Relaxed structures from a DFT study of Li on Zn's site in ZnInGaO4 (R3m)

They can include metastable forms and reference structures, such as a clean host or a free molecule. Learned potentials proposed many of the starting structures, and made any amorphous part.

A periodic cell (Ga9In9LiO36Zn8, charge +2, net moment 1 μB), relaxed in HSE06:
63
Lattice="-4.966 -8.6013 0 4.966 -8.6013 0 -1.6553 -4.7785 8.5883" pbc="T T T"
Zn -0.012 -5.728 0.026
Li -0.265 -17.05 0.405
O 1.65 -6.687 0.534
O -0.04 -15.207 0.591
O -1.658 -12.406 0.575
O 1.672 -12.434 0.555
O -0.019 -9.565 0.575
O 3.217 -9.565 0.592
O -1.686 -6.672 0.565
O -0.032 -3.806 0.565
O 0.055 -17.234 2.372
O -3.342 -11.346 2.406
O -1.776 -8.633 2.409
Ga -0.033 -15.275 2.479
O -1.69 -14.3 2.542
Ga -1.66 -12.397 2.531
Ga 1.672 -12.433 2.498
Ga -0.025 -9.565 2.532
Ga 3.28 -9.536 2.479
O 1.608 -8.588 2.542
Ga -1.677 -6.689 2.522
Ga 1.655 -6.689 2.487
O -0.014 -5.725 2.534
Ga -0.011 -3.804 2.522
O 1.653 -14.334 2.616
O 0.032 -11.486 2.555
O 3.308 -11.466 2.617
Ga -3.362 -9.526 2.824
O -1.609 -18.052 4.421
O -0.069 -15.383 4.42
O -3.275 -15.311 4.45
O -4.975 -12.452 4.536
O -1.694 -12.374 4.47
O -0.062 -9.548 4.47
O -1.635 -6.666 4.537
O 1.734 -12.47 4.561
O -3.334 -9.544 4.648
In 1.537 -14.419 5.352
In 3.324 -11.324 5.351
In -1.651 -14.334 5.489
In -0.007 -11.464 5.545
In 1.656 -8.604 5.49
In 0.107 -5.795 5.454
In -3.302 -11.479 5.645
In -1.641 -8.601 5.645
In -0.031 -17.184 5.679
O 0.02 -13.406 6.54
O 1.689 -10.515 6.539
O -1.684 -16.23 6.611
O -3.259 -13.397 6.584
O -5.027 -10.552 6.597
O -1.643 -10.519 6.648
O 0.041 -7.68 6.586
O -3.306 -7.572 6.597
O -0.969 -5.174 7.406
O -5.243 -14.173 8.445
Zn 0 -13.387 8.537
Zn -3.137 -13.276 8.514
Zn 1.661 -10.511 8.536
Zn -0.004 -7.848 8.516
Zn -0.062 -19.129 8.574
Zn -1.649 -16.251 8.579
Zn 1.636 -16.186 8.574

A periodic cell (Ga9In9LiO36Zn8, charge +1), relaxed in HSE06:
63
Lattice="-4.966 -8.6013 0 4.966 -8.6013 0 -1.6553 -4.7785 8.5883" pbc="T T T"
Zn 1.593 -14.357 0.007
Zn 3.298 -11.404 0.008
Zn -0.017 -5.724 0.024
Li -0.193 -17.091 0.302
O 1.653 -12.423 0.547
O 1.644 -6.684 0.55
O -0.058 -15.2 0.598
O -1.704 -12.368 0.57
O 3.202 -9.553 0.599
O -0.074 -9.544 0.571
O -1.683 -6.68 0.569
O -0.023 -3.804 0.569
O 0.05 -17.23 2.4
O -3.345 -11.338 2.43
O -1.785 -8.634 2.43
Ga -0.028 -15.274 2.482
Ga -1.663 -12.389 2.516
Ga 1.676 -12.435 2.499
O 0.04 -11.49 2.545
Ga -0.033 -9.567 2.516
Ga 3.282 -9.54 2.483
Ga -1.676 -6.688 2.526
Ga 1.646 -6.684 2.502
O -0.016 -5.724 2.527
Ga -0.011 -3.805 2.526
O -1.69 -14.297 2.553
O 1.656 -14.327 2.58
O 3.304 -11.472 2.581
O 1.605 -8.589 2.553
Ga -3.367 -9.524 2.829
O -1.604 -18.101 4.435
O -0.023 -15.364 4.434
O -3.284 -15.305 4.462
O -4.959 -12.441 4.521
O -1.667 -12.368 4.456
O -0.054 -9.575 4.457
O -1.637 -6.686 4.521
O 1.768 -12.489 4.579
O -3.325 -9.549 4.655
In 1.593 -14.42 5.445
In 3.353 -11.373 5.444
In -1.626 -14.336 5.477
In 0.017 -11.479 5.545
In 1.671 -8.624 5.478
In 0.097 -5.79 5.527
In -3.29 -11.489 5.641
In -1.626 -8.607 5.641
In -0.024 -17.187 5.671
O -1.674 -16.235 6.604
O -3.196 -13.39 6.563
O 0.036 -13.408 6.56
O -4.996 -10.538 6.617
O -1.625 -10.529 6.641
O 1.698 -10.528 6.558
O 0.066 -7.739 6.564
O -3.303 -7.606 6.617
O -1.033 -5.139 7.204
O -5.231 -14.182 8.386
Zn -3.335 -13.329 8.518
Zn -0.056 -7.65 8.518
Zn -1.671 -16.238 8.577
Zn -0.036 -13.382 8.557
Zn 1.639 -10.481 8.556

A periodic cell (Ga9In9LiO36Zn8, charge -1), relaxed in HSE06:
63
Lattice="-4.966 -8.6013 0 4.966 -8.6013 0 -1.6553 -4.7785 8.5883" pbc="T T T"
O -0.004 -15.273 0.571
O -1.66 -12.429 0.554
O 1.656 -12.426 0.554
O -3.295 -9.566 0.564
O 0.001 -9.552 0.554
O 3.287 -9.566 0.573
O -1.659 -6.687 0.555
O 1.651 -6.689 0.56
O -0.004 -3.822 0.555
Ga 0.003 -15.299 2.49
O -1.667 -14.335 2.538
O 1.667 -14.334 2.522
Ga -1.658 -12.426 2.516
Ga 1.659 -12.427 2.521
O -3.313 -11.48 2.522
O 0 -11.468 2.501
O 3.315 -11.481 2.522
Ga -3.317 -9.553 2.48
Ga 0 -9.553 2.516
Ga 3.317 -9.556 2.489
O -1.646 -8.593 2.522
O 1.649 -8.591 2.541
Ga -1.654 -6.687 2.526
Ga 1.649 -6.686 2.531
O -0.001 -5.733 2.501
Ga -0.002 -3.825 2.526
O 0 -17.203 2.554
O -1.664 -18.174 4.472
O -3.328 -15.281 4.49
O 0.008 -15.277 4.473
O -4.959 -12.428 4.479
O -1.651 -12.416 4.473
O 1.641 -12.417 4.474
O -3.298 -9.565 4.458
O -0.005 -9.565 4.474
O -1.649 -6.694 4.479
In 0.001 -17.204 5.5
In -1.656 -14.332 5.528
In -3.313 -11.464 5.531
In -0.002 -11.467 5.544
In -1.66 -8.601 5.531
In 1.653 -8.603 5.527
In 1.669 -14.323 5.568
In 3.307 -11.485 5.568
In -0.021 -5.721 5.593
O -1.656 -16.246 6.586
O -3.301 -13.369 6.598
O -0.014 -13.374 6.597
O -4.963 -10.5 6.587
O -1.66 -10.509 6.596
O 1.644 -10.503 6.598
O -3.32 -7.653 6.587
O -0.003 -7.658 6.597
O -1.665 -4.771 6.593
Zn -3.289 -19.138 8.579
Zn -0.028 -19.133 8.572
Zn -4.977 -16.218 8.579
Zn -1.655 -16.248 8.571
Zn 1.657 -16.214 8.572
Zn -3.341 -13.386 8.58
Zn 0.03 -13.387 8.578
Li 3.306 -13.368 8.583
Zn -1.66 -10.51 8.576

A periodic cell (Ga9In9LiO36Zn8, net moment 1 μB), relaxed in HSE06:
63
Lattice="-4.966 -8.6013 0 4.966 -8.6013 0 -1.6553 -4.7785 8.5883" pbc="T T T"
Zn 1.674 -8.616 0
Zn -1.647 -2.853 0.002
O -0.014 -15.108 0.547
O -1.658 -12.435 0.551
O 1.651 -12.429 0.559
O -3.283 -9.588 0.565
O -0.004 -9.554 0.555
O 3.275 -9.584 0.573
O -1.651 -6.694 0.562
O 1.641 -6.691 0.562
O 0.004 -3.833 0.557
O 0 -17.153 2.446
O -1.62 -14.356 2.485
O 1.627 -14.352 2.485
Ga -1.654 -12.427 2.521
Ga 1.652 -12.424 2.531
O -3.307 -11.484 2.521
O -0.003 -11.469 2.497
O 3.312 -11.486 2.523
Ga -3.314 -9.553 2.479
Ga -0.004 -9.551 2.513
Ga 3.312 -9.553 2.487
O -1.651 -8.591 2.525
O 1.647 -8.59 2.533
Ga -1.656 -6.692 2.538
Ga 1.652 -6.691 2.535
O -0.002 -5.742 2.509
Ga 0.002 -3.831 2.525
Ga 0.005 -15.303 2.67
O -3.327 -9.549 4.447
O -1.636 -18.155 4.457
O -3.302 -15.268 4.482
O -4.961 -12.429 4.476
O -1.649 -12.444 4.465
O 1.643 -12.439 4.472
O -0.007 -9.562 4.466
O -1.671 -6.675 4.481
O 0.008 -15.282 4.554
In -3.307 -11.464 5.507
In -0.007 -11.47 5.525
In 3.307 -11.481 5.537
In -1.665 -8.598 5.52
In 1.655 -8.597 5.506
In 0.003 -17.215 5.562
In -1.666 -14.325 5.591
In 1.681 -14.318 5.626
In -0.02 -5.721 5.582
O -1.666 -16.256 6.602
O -3.315 -13.36 6.601
O -0.008 -13.36 6.613
O -4.961 -10.52 6.588
O -1.664 -10.509 6.582
O 1.645 -10.504 6.57
O -3.308 -7.66 6.612
O -0.001 -7.655 6.585
O -1.651 -4.75 6.627
Zn -4.866 -10.468 8.537
Zn 1.535 -10.467 8.513
Li -1.663 -5.048 8.539
Zn -1.66 -16.238 8.579
Zn -3.339 -13.393 8.578
Zn -1.664 -10.512 8.563
Zn -0.011 -7.63 8.566

A periodic cell (Ga9In9LiO36Zn8, charge +3, net moment 2 μB), relaxed in HSE06:
63
Lattice="-4.966 -8.6013 0 4.966 -8.6013 0 -1.6553 -4.7785 8.5883" pbc="T T T"
Zn 1.642 -14.28 0.009
Zn -0.003 -11.463 0.003
Zn 3.302 -11.408 0.013
Zn -0.031 -5.726 0.01
Li 4.653 -8.478 0.415
O 1.633 -6.685 0.532
O -0.127 -15.138 0.598
O -1.679 -12.401 0.568
O 1.666 -12.414 0.573
O -0.034 -9.559 0.576
O 3.206 -9.568 0.613
O -1.704 -6.672 0.568
O -0.02 -3.809 0.564
O 0.087 -17.219 2.363
O -1.575 -14.364 2.412
O -3.33 -11.346 2.405
O -1.778 -8.634 2.414
Ga -1.641 -12.394 2.515
Ga 1.672 -12.435 2.523
Ga -0.032 -9.566 2.529
Ga 3.277 -9.548 2.495
Ga -1.668 -6.694 2.538
Ga 1.66 -6.71 2.469
O -0.005 -5.735 2.536
Ga -0.001 -3.808 2.521
Ga 0.035 -15.332 2.628
O 1.645 -14.353 2.556
O 0.033 -11.485 2.556
O 3.313 -11.475 2.619
O 1.606 -8.597 2.552
Ga -3.345 -9.541 2.854
O -1.581 -18.055 4.422
O -3.215 -15.28 4.411
O -1.69 -12.438 4.439
O -0.033 -15.378 4.505
O -4.963 -12.443 4.523
O -0.063 -9.55 4.465
O -1.645 -6.667 4.533
O 1.743 -12.5 4.556
O -3.342 -9.554 4.671
In 3.329 -11.338 5.344
In 0.122 -5.795 5.409
In 1.579 -14.409 5.453
In 0 -11.476 5.51
In 1.668 -8.601 5.457
In -1.64 -14.344 5.567
In -3.306 -11.5 5.641
In -0.025 -17.205 5.732
In -1.628 -8.603 5.65
O 1.688 -10.517 6.516
O -1.69 -16.249 6.627
O -3.268 -13.407 6.591
O 0.031 -13.39 6.565
O -5.046 -10.579 6.64
O -1.636 -10.544 6.629
O 0.066 -7.66 6.565
O -3.288 -7.593 6.63
O -1.043 -5.097 7.274
O -5.366 -14.08 8.352
Zn -3.152 -13.271 8.514
Zn 1.541 -10.45 8.463
Zn -0.02 -7.813 8.494
Zn -0.015 -13.394 8.554

A periodic cell (Ga9In9LiO36Zn8, net moment 1 μB), relaxed in HSE06:
63
Lattice="-4.966 -8.6013 0 4.966 -8.6013 0 -1.6553 -4.7785 8.5883" pbc="T T T"
Zn -0.002 -5.734 0
O -3.162 -9.642 0.523
O -0.02 -15.259 0.571
O -1.656 -12.429 0.559
O 1.655 -12.426 0.555
O 0.002 -9.556 0.559
O 3.271 -9.559 0.573
O -1.661 -6.682 0.56
O 1.651 -6.688 0.559
O -0.01 -3.823 0.561
O 0.041 -17.226 2.46
Ga 0.004 -15.299 2.49
O -1.667 -14.331 2.543
O 1.666 -14.336 2.521
Ga -1.652 -12.423 2.526
Ga 1.661 -12.428 2.518
O 0.002 -11.47 2.497
O 3.316 -11.479 2.522
O -3.306 -11.433 2.479
Ga 0 -9.561 2.525
Ga 3.319 -9.558 2.489
O -1.685 -8.623 2.479
O 1.644 -8.593 2.544
Ga -1.661 -6.689 2.532
Ga 1.649 -6.686 2.529
O -0.005 -5.731 2.501
Ga -0.003 -3.819 2.532
Ga -3.324 -9.55 2.644
O -1.636 -18.162 4.462
O -3.334 -15.278 4.49
O 0.013 -15.306 4.462
O -4.942 -12.419 4.476
O -1.665 -12.401 4.473
O 1.648 -12.42 4.475
O -3.308 -9.559 4.533
O -0.026 -9.56 4.472
O -1.648 -6.713 4.476
In -1.652 -14.333 5.501
In 0 -11.467 5.542
In 1.656 -8.604 5.501
In -0.013 -17.194 5.569
In 1.672 -14.326 5.555
In -3.313 -11.473 5.576
In 3.311 -11.487 5.554
In -1.652 -8.595 5.577
In -0.021 -5.722 5.576
O -1.671 -16.237 6.59
O -3.295 -13.378 6.593
O -0.016 -13.382 6.583
O -4.973 -10.507 6.603
O -1.653 -10.512 6.613
O 1.649 -10.495 6.582
O 0.007 -7.658 6.595
O -3.318 -7.641 6.604
O -1.654 -4.779 6.615
Zn -3.211 -13.315 8.536
Li 3.074 -13.242 8.526
Zn -0.006 -7.763 8.538
Zn -0.04 -19.126 8.579
Zn -1.65 -16.251 8.569
Zn 1.645 -16.208 8.58
Zn 0.022 -13.385 8.568
Zn 1.669 -10.531 8.566

A periodic cell (Ga9In9LiO36Zn8, charge +2, net moment 1 μB), relaxed in DD-RSH-CAM:
63
Lattice="-4.966 -8.6013 0 4.966 -8.6013 0 -1.6553 -4.7785 8.5883" pbc="T T T"
Zn -0.012 -5.728 0.029
Li -0.242 -17.063 0.436
O 1.65 -6.687 0.541
O -0.036 -15.214 0.603
O -1.667 -12.406 0.582
O 1.67 -12.433 0.564
O -0.023 -9.557 0.582
O 3.225 -9.565 0.604
O -1.683 -6.674 0.574
O -0.029 -3.808 0.574
O 0.053 -17.232 2.393
O -3.346 -11.348 2.428
O -1.777 -8.629 2.429
Ga -0.034 -15.273 2.481
O -1.69 -14.3 2.534
Ga -1.662 -12.398 2.532
Ga 1.668 -12.431 2.498
O 0.028 -11.483 2.545
Ga -0.025 -9.563 2.532
Ga 3.278 -9.536 2.482
O 1.607 -8.588 2.534
Ga -1.677 -6.686 2.522
Ga 1.655 -6.689 2.486
O -0.014 -5.725 2.536
Ga -0.013 -3.804 2.522
O 1.653 -14.332 2.613
O 3.307 -11.467 2.613
Ga -3.361 -9.527 2.83
O -1.618 -18.052 4.415
O -0.073 -15.376 4.415
O -3.272 -15.313 4.445
O -4.987 -12.456 4.537
O -1.69 -12.377 4.467
O -0.058 -9.55 4.467
O -1.638 -6.654 4.538
O 1.73 -12.467 4.557
O -3.336 -9.542 4.646
In 1.526 -14.42 5.336
In 3.32 -11.314 5.335
In 0.117 -5.801 5.437
In -1.653 -14.336 5.487
In -0.011 -11.461 5.542
In 1.657 -8.602 5.487
In -3.304 -11.477 5.631
In -1.644 -8.601 5.63
In -0.037 -17.181 5.665
O 0.016 -13.405 6.529
O 1.686 -10.512 6.528
O -1.683 -16.23 6.605
O -3.261 -13.391 6.566
O -5.027 -10.548 6.582
O -1.647 -10.516 6.638
O 0.035 -7.682 6.568
O -3.31 -7.574 6.583
O -0.928 -5.199 7.443
O -5.217 -14.188 8.473
Zn 0.006 -13.388 8.545
Zn -3.147 -13.276 8.509
Zn 1.665 -10.514 8.544
Zn -0.008 -7.839 8.511
Zn -0.06 -19.128 8.575
Zn -1.654 -16.248 8.586
Zn 1.637 -16.188 8.575

A periodic cell (Ga9In9LiO36Zn8, charge +1), relaxed in DD-RSH-CAM:
63
Lattice="-4.966 -8.6013 0 4.966 -8.6013 0 -1.6553 -4.7785 8.5883" pbc="T T T"
Zn 1.595 -14.359 0.006
Zn 3.3 -11.405 0.006
Zn -0.016 -5.725 0.028
Li -0.168 -17.105 0.31
O -0.054 -15.203 0.608
O -1.703 -12.372 0.579
O 1.656 -12.425 0.557
O 3.207 -9.555 0.609
O -0.069 -9.542 0.579
O -1.683 -6.681 0.58
O 1.644 -6.683 0.558
O -0.022 -3.803 0.58
O 0.053 -17.233 2.406
O -3.347 -11.342 2.445
O -1.783 -8.632 2.445
Ga -0.03 -15.277 2.484
O -1.692 -14.299 2.549
Ga -1.665 -12.391 2.518
Ga 1.672 -12.433 2.5
O 0.035 -11.488 2.537
Ga -0.033 -9.565 2.518
Ga 3.283 -9.537 2.484
O 1.605 -8.586 2.549
Ga -1.679 -6.685 2.529
Ga 1.642 -6.682 2.505
O -0.02 -5.722 2.524
Ga -0.015 -3.804 2.53
O 1.651 -14.326 2.585
O 3.301 -11.469 2.585
Ga -3.364 -9.526 2.836
O -1.612 -18.088 4.431
O -0.038 -15.363 4.432
O -3.289 -15.303 4.46
O -4.971 -12.445 4.524
O -1.663 -12.371 4.453
O -0.05 -9.576 4.453
O -1.639 -6.675 4.524
O 1.763 -12.485 4.574
O -3.326 -9.548 4.656
In 1.578 -14.422 5.421
In 3.348 -11.356 5.42
In -1.639 -14.333 5.479
In 0.014 -11.475 5.544
In 1.663 -8.616 5.478
In 0.101 -5.792 5.534
In -3.292 -11.49 5.631
In -1.626 -8.605 5.631
In -0.025 -17.188 5.664
O 0.032 -13.409 6.543
O 1.699 -10.524 6.543
O -1.671 -16.236 6.594
O -3.197 -13.381 6.552
O -5.002 -10.534 6.601
O -1.632 -10.525 6.631
O 0.059 -7.741 6.552
O -3.309 -7.602 6.601
O -0.996 -5.16 7.232
O -5.198 -14.201 8.403
Zn -3.326 -13.329 8.514
Zn -0.051 -7.658 8.514
Zn -1.672 -16.237 8.583
Zn -0.029 -13.381 8.56
Zn 1.642 -10.487 8.56

A periodic cell (Ga9In9LiO36Zn8, net moment 1 μB), relaxed in DD-RSH-CAM:
63
Lattice="-4.966 -8.6013 0 4.966 -8.6013 0 -1.6553 -4.7785 8.5883" pbc="T T T"
Zn 1.618 -14.351 0.001
Zn 3.304 -11.43 0.001
Zn -0.003 -5.733 0.007
O -3.152 -9.649 0.503
O -0.022 -15.259 0.588
O -1.654 -12.433 0.573
O 1.658 -12.426 0.564
O 0.007 -9.555 0.573
O 3.271 -9.555 0.588
O -1.655 -6.686 0.571
O 1.653 -6.689 0.567
O -0.004 -3.826 0.571
O 0.036 -17.223 2.485
Ga 0.001 -15.298 2.499
O 1.666 -14.338 2.517
Ga -1.652 -12.42 2.533
Ga 1.66 -12.427 2.52
O 0 -11.468 2.497
O 3.318 -11.477 2.517
O -3.304 -11.424 2.477
Ga -0.001 -9.562 2.533
Ga 3.317 -9.554 2.499
O -1.69 -8.629 2.477
O 1.643 -8.59 2.55
Ga -1.66 -6.692 2.534
Ga 1.648 -6.686 2.532
O -0.003 -5.732 2.506
Ga -0.001 -3.817 2.534
O -1.671 -14.33 2.55
Ga -3.328 -9.547 2.675
O -1.64 -18.161 4.464
O -3.33 -15.28 4.486
O 0.01 -15.304 4.464
O -4.938 -12.414 4.469
O -1.665 -12.401 4.471
O 1.644 -12.418 4.466
O -0.025 -9.56 4.472
O -1.65 -6.719 4.469
O -3.313 -9.556 4.554
In -1.65 -14.336 5.494
In 1.664 -14.328 5.54
In -0.001 -11.467 5.536
In 3.309 -11.479 5.54
In 1.659 -8.606 5.494
In -0.017 -17.193 5.579
In -3.312 -11.469 5.572
In -1.655 -8.599 5.572
In -0.016 -5.724 5.553
O -1.674 -16.235 6.587
O -3.297 -13.378 6.577
O -0.017 -13.38 6.575
O -4.976 -10.512 6.599
O -1.654 -10.512 6.607
O 1.648 -10.497 6.575
O 0.006 -7.657 6.578
O -3.315 -7.637 6.599
O -1.652 -4.78 6.567
Zn -3.188 -13.307 8.523
Li 3.055 -13.233 8.515
Zn -0.003 -7.788 8.524
Zn -1.65 -16.251 8.576
Zn 0.022 -13.385 8.572
Zn 1.67 -10.53 8.572

A periodic cell (Ga9In9LiO36Zn8, charge -1), relaxed in DD-RSH-CAM:
63
Lattice="-4.966 -8.6013 0 4.966 -8.6013 0 -1.6553 -4.7785 8.5883" pbc="T T T"
O -0.004 -15.268 0.584
O -1.66 -12.428 0.566
O 1.655 -12.426 0.566
O -3.291 -9.568 0.578
O 0.001 -9.552 0.567
O 3.283 -9.568 0.586
O -1.658 -6.687 0.567
O 1.651 -6.688 0.571
O -0.004 -3.823 0.566
Ga 0.003 -15.3 2.495
O -1.667 -14.335 2.537
O 1.667 -14.333 2.522
Ga -1.658 -12.426 2.521
Ga 1.659 -12.427 2.525
O -3.313 -11.48 2.522
O 0 -11.468 2.501
O 3.315 -11.481 2.522
Ga -3.318 -9.552 2.486
Ga 0 -9.553 2.522
Ga 3.318 -9.556 2.495
O -1.646 -8.592 2.522
O 1.648 -8.591 2.539
Ga -1.654 -6.687 2.53
Ga 1.65 -6.686 2.534
O -0.001 -5.734 2.501
Ga -0.002 -3.825 2.529
O 0 -17.203 2.558
O -1.663 -18.17 4.473
O -3.323 -15.284 4.489
O 0.005 -15.279 4.474
O -4.958 -12.427 4.478
O -1.652 -12.416 4.474
O 1.641 -12.416 4.473
O -3.299 -9.565 4.461
O -0.006 -9.565 4.475
O -1.65 -6.695 4.478
In 0.002 -17.204 5.499
In -1.656 -14.331 5.525
In -3.313 -11.464 5.527
In -0.002 -11.467 5.539
In -1.66 -8.601 5.527
In 1.652 -8.604 5.524
In 1.666 -14.324 5.558
In 3.306 -11.482 5.558
In -0.018 -5.723 5.581
O -1.657 -16.245 6.575
O -3.303 -13.37 6.586
O -0.013 -13.374 6.585
O -4.965 -10.502 6.575
O -1.66 -10.51 6.585
O 1.644 -10.504 6.586
O -3.319 -7.651 6.575
O -0.003 -7.656 6.585
O -1.664 -4.772 6.564
Zn -3.29 -19.138 8.581
Zn -0.027 -19.133 8.575
Zn -4.978 -16.219 8.582
Zn -1.655 -16.248 8.575
Zn 1.657 -16.215 8.575
Zn -3.341 -13.384 8.583
Zn 0.029 -13.386 8.58
Li 3.306 -13.368 8.579
Zn -1.66 -10.51 8.58

A periodic cell (Ga9In9LiO36Zn8, net moment 1 μB), relaxed in DD-RSH-CAM:
63
Lattice="-4.966 -8.6013 0 4.966 -8.6013 0 -1.6553 -4.7785 8.5883" pbc="T T T"
Zn -0.008 -11.463 0.002
Zn 3.318 -11.453 0.008
Zn 1.674 -8.613 0.006
O -0.008 -15.076 0.533
O -1.667 -12.427 0.567
O 1.654 -12.424 0.571
O -3.284 -9.589 0.579
O -0.004 -9.552 0.565
O 3.277 -9.586 0.585
O -1.648 -6.691 0.573
O 1.643 -6.686 0.572
O 0.002 -3.834 0.568
O 0.001 -17.15 2.468
O -1.618 -14.356 2.492
O 1.623 -14.356 2.484
Ga -1.654 -12.429 2.527
Ga 1.652 -12.428 2.535
O -3.308 -11.483 2.529
O -0.002 -11.47 2.502
O 3.313 -11.485 2.525
Ga -3.315 -9.55 2.487
Ga -0.003 -9.551 2.517
Ga 3.316 -9.552 2.494
O -1.65 -8.592 2.523
O 1.649 -8.59 2.531
Ga -1.658 -6.694 2.541
Ga 1.657 -6.69 2.539
O 0 -5.742 2.513
Ga 0.003 -3.831 2.532
Ga 0.003 -15.302 2.676
O -1.64 -18.161 4.46
O -3.3 -15.27 4.481
O -4.962 -12.429 4.476
O -1.65 -12.446 4.47
O 1.642 -12.439 4.472
O -0.006 -9.563 4.465
O -3.326 -9.547 4.452
O -1.673 -6.68 4.48
O 0.005 -15.284 4.551
In -3.31 -11.47 5.496
In -0.009 -11.472 5.514
In 3.31 -11.487 5.532
In -1.661 -8.6 5.515
In 1.654 -8.594 5.497
In -0.003 -17.211 5.556
In -1.668 -14.33 5.591
In 1.674 -14.32 5.616
In -0.015 -5.721 5.566
O -1.67 -16.26 6.598
O -3.314 -13.362 6.593
O -0.011 -13.359 6.604
O -4.955 -10.512 6.574
O -1.667 -10.512 6.572
O 1.64 -10.502 6.555
O -3.308 -7.663 6.602
O -0.002 -7.653 6.574
O -1.653 -4.765 6.594
Zn -4.839 -10.452 8.525
Zn 1.519 -10.448 8.505
Li -1.66 -5.084 8.521
Zn -3.341 -13.392 8.585
Zn -1.661 -10.515 8.569
Zn -0.011 -7.627 8.572

A periodic cell (Ga9In9LiO36Zn8, charge +3, net moment 2 μB), relaxed in DD-RSH-CAM:
63
Lattice="-4.966 -8.6013 0 4.966 -8.6013 0 -1.6553 -4.7785 8.5883" pbc="T T T"
Zn 1.6 -14.361 0.01
Zn -0.012 -11.465 0.008
Zn -0.019 -5.726 0.008
Li -0.167 -16.988 0.474
O 3.15 -9.554 0.51
O 1.638 -6.676 0.541
O -0.037 -15.205 0.628
O -1.677 -12.396 0.584
O 1.649 -12.442 0.581
O -0.028 -9.539 0.57
O -1.68 -6.682 0.572
O -0.031 -3.813 0.576
O 0.042 -17.267 2.379
O -3.353 -11.348 2.432
O 1.728 -8.656 2.407
O -1.769 -8.637 2.429
Ga -0.033 -15.25 2.502
O -1.692 -14.295 2.542
Ga -1.67 -12.39 2.529
Ga 1.67 -12.417 2.52
O 0.027 -11.478 2.54
O 3.319 -11.417 2.537
Ga 0.003 -9.572 2.516
Ga -1.671 -6.689 2.519
Ga 1.671 -6.7 2.477
O -0.004 -5.731 2.543
Ga -0.01 -3.808 2.534
O 1.659 -14.323 2.629
Ga 3.355 -9.542 2.665
Ga -3.343 -9.535 2.85
O -3.276 -15.366 4.42
O -0.07 -15.398 4.414
O -0.011 -9.522 4.439
O -1.603 -18.074 4.518
O -5.008 -12.447 4.537
O -1.694 -12.373 4.459
O 1.759 -12.449 4.546
O -1.643 -6.664 4.532
O -3.342 -9.532 4.662
In 1.531 -14.414 5.313
In 3.325 -11.343 5.442
In 0.113 -5.807 5.409
In -1.66 -14.34 5.458
In -0.003 -11.451 5.504
In -3.303 -11.481 5.632
In -1.632 -8.594 5.615
In 1.661 -8.605 5.559
In -0.016 -17.176 5.719
O -3.275 -13.41 6.546
O 0.015 -13.396 6.487
O -1.676 -16.213 6.62
O -5.007 -10.552 6.619
O -1.632 -10.51 6.615
O 1.673 -10.526 6.561
O 0.033 -7.67 6.574
O -3.298 -7.552 6.605
O -1.002 -5.206 7.398
O -5.286 -14.162 8.432
Zn -0.119 -13.299 8.448
Zn -3.184 -13.284 8.491
Zn -0.015 -7.843 8.505
Zn 1.659 -10.5 8.565
Zn -3.35 -7.731 8.562

A periodic cell (Ga9In9LiO36Zn8, charge +3, net moment 2 μB), relaxed in HSE06:
63
Lattice="-4.966 -8.6013 0 4.966 -8.6013 0 -1.6553 -4.7785 8.5883" pbc="T T T"
Zn 1.599 -14.359 0.017
Zn -0.006 -11.467 0.004
Zn 3.255 -11.48 0.006
Zn -0.027 -5.713 0.004
Li -0.23 -17.001 0.435
O 3.112 -9.532 0.54
O 1.633 -6.673 0.532
O -0.042 -15.202 0.612
O -1.669 -12.396 0.575
O 1.65 -12.441 0.573
O -0.034 -9.546 0.566
O -1.679 -6.68 0.566
O -0.045 -3.793 0.569
O 0.048 -17.274 2.35
O -3.346 -11.345 2.406
O 1.734 -8.662 2.397
O -1.771 -8.643 2.404
Ga -0.029 -15.264 2.495
O -1.686 -14.295 2.548
Ga -1.665 -12.39 2.526
Ga 1.675 -12.427 2.521
O 3.321 -11.435 2.546
Ga -0.01 -9.579 2.511
Ga -1.668 -6.694 2.518
Ga 1.673 -6.692 2.469
O -0.001 -5.731 2.539
Ga -0.005 -3.809 2.534
O 1.66 -14.332 2.626
O 0.032 -11.485 2.553
Ga 3.365 -9.559 2.65
Ga -3.343 -9.534 2.845
O -3.276 -15.381 4.414
O -0.06 -15.413 4.419
O -0.006 -9.513 4.436
O -1.594 -18.079 4.519
O -4.989 -12.443 4.533
O -1.697 -12.369 4.459
O -1.636 -6.68 4.527
O 1.768 -12.455 4.553
O -3.334 -9.528 4.668
In 1.546 -14.414 5.331
In 0.111 -5.804 5.419
In -1.655 -14.344 5.452
In 0.006 -11.456 5.504
In 3.334 -11.354 5.46
In -3.298 -11.484 5.645
In -1.627 -8.59 5.638
In 1.668 -8.612 5.572
In -0.009 -17.182 5.738
O 0.016 -13.4 6.495
O -1.672 -16.21 6.627
O -3.268 -13.421 6.558
O -5.001 -10.56 6.635
O -1.621 -10.511 6.624
O 1.678 -10.535 6.571
O 0.042 -7.666 6.594
O -3.293 -7.538 6.634
O -1.051 -5.177 7.349
O -5.315 -14.134 8.399
Zn -0.121 -13.306 8.446
Zn -3.182 -13.284 8.493
Zn -0.016 -7.841 8.521
Zn 1.656 -10.501 8.559
